Monoclinic CoV2O5 from first principles

The starting structure is that of V3O5 (Cc), with the V on one of its sites replaced by Co.

VASP relaxed the atoms and the lattice in PBE+U, with PBE PAW potentials (O, V_pv, Co), a 520 eV cutoff, Gaussian smearing of 0.05 eV, U = 3.25 eV on V d, U = 3.32 eV on Co d and 5×5×4 k-points along the computed cell's own vectors. r2SCAN was run once at that geometry, with no U, from the same starting spins. The spins are collinear and spin–orbit coupling is left out, so no moment has an orbital part. An atom's moment is the part within a sphere round it, so the atoms' moments needn't add up to the cell's. In a test, such moments on V to Ni lay typically 0.2 to 0.4 μB from measured ordered moments. In a test, a search of spin orders like the one below ended with antiparallel spins for three in four known antiferromagnets, and with parallel ones for seven in eight ferromagnets.

Computing times, on virtual CPUs of a shared server
Method | k-points | Work | Runs | Total CPU time
PBE+U (VASP) | 5×5×4 | 1 cell of 16 atoms, relaxed | 15 | 10 h
r2SCAN (VASP) | 5×5×4 | 1 cell of 16 atoms, fixed geometry | 1 | 51 min
A total includes any relaxation, mostly from another method's geometry, and further runs for band edges, spin states, other properties or references, whose cells and meshes can differ.

The PBE+U formation energy is against the pure elements, each relaxed by the same method but with no U on V or Co. It includes the fitted corrections of Wang et al. (2021) that the Materials Project uses: −0.687 eV for each O, −1.700 eV for each V and −1.638 eV for each Co. In a test on known compounds, such values lay typically 0.05 eV per atom from measured enthalpies, and over 0.18 in one case of ten. It doesn't show whether the crystal is stable against other compounds.

The crystal is monoclinic (Cc). Its 16-atom cell in JSON:
{"lattice_angstrom": [[5.041, -2.5686, 0.0141], [5.041, 2.5686, 0.0141], [-2.6395, 0.0, 6.5561]], "species": ["O", "O", "O", "O", "O", "O", "O", "O", "O", "O", "V", "V", "V", "V", "Co", "Co"], "fractional": [[0.1948, 0.818, 0.2427], [0.818, 0.1948, 0.7427], [0.6915, 0.9185, 0.3449], [0.9185, 0.6915, 0.8449], [0.3387, 0.0214, 0.6432], [0.0214, 0.3387, 0.1432], [0.5848, 0.2703, 0.0584], [0.2703, 0.5848, 0.5584], [0.4129, 0.7598, 0.953], [0.7598, 0.4129, 0.453], [0.0211, 0.9947, 0.5023], [0.619, 0.6293, 0.2229], [0.9947, 0.0211, 0.0023], [0.6293, 0.619, 0.7229], [0.3853, 0.34, 0.2827], [0.34, 0.3853, 0.7827]]}

Spin moments in μB, in the same order of atoms:
PBE+U: −0.01 −0.01 −0.06 −0.06 −0.04 −0.04 0.06 0.06 0.00 0.00 1.12 1.12 1.12 1.12 2.68 2.68
r2SCAN: 0.00 0.00 −0.06 −0.06 −0.05 −0.05 0.09 0.09 0.01 0.01 1.14 1.12 1.14 1.12 2.60 2.60

Net spin moment of the 16-atom cell: PBE+U gives 10.00 μB, r2SCAN gives 10.00 μB
Formation energy: PBE+U gives −2.183 eV/atom
Volume: PBE+U gives 10.62 Å³ per atom

In PBE+U the state given has parallel spins, and a gap at the computed k-points. Its spins started with sizes of 3 μB on V and 4 μB on Co. The crystal was first relaxed from a start with parallel spins, and two other patterns of signs were then tried at that geometry. The first state is the one given. The nearest other had antiparallel spins that cancel, and lay 8 meV per atom of Co or V above it. So small a difference leaves the true order open. The same was done from low starting moments on Co, which ended 88 meV per atom higher, with up to 0.2 μB on Co. The relaxation kept the symmetry of the atoms and their starting spins. Any distortions of under 0.02 Å were then averaged out.